Relaxed structures: In2Mn2N3Cl3

In In2Mn2N3Cl3, every In atom was replaced by Sc or La. Each began in the structure of In2Mn2N3Cl3, and the atoms and the lattice relaxed within its symmetry.

La2Mn2N3Cl3 (P-6m2), held on the lattice of In2Mn2N3Cl3, spin-polarized, relaxed in PBE:
{"group": "P-6m2", "cell": {"a": 3.626, "c": 15.003}, "sites": [["Cl", "1a", 0, 0, 0], ["Cl", "2i", "2/3", "1/3", 0.3308], ["La", "2g", 0, 0, 0.1939], ["Mn", "1c", "1/3", "2/3", 0], ["Mn", "1f", "2/3", "1/3", 0.5], ["N", "1b", 0, 0, 0.5], ["N", "2h", "1/3", "2/3", 0.1296]]}
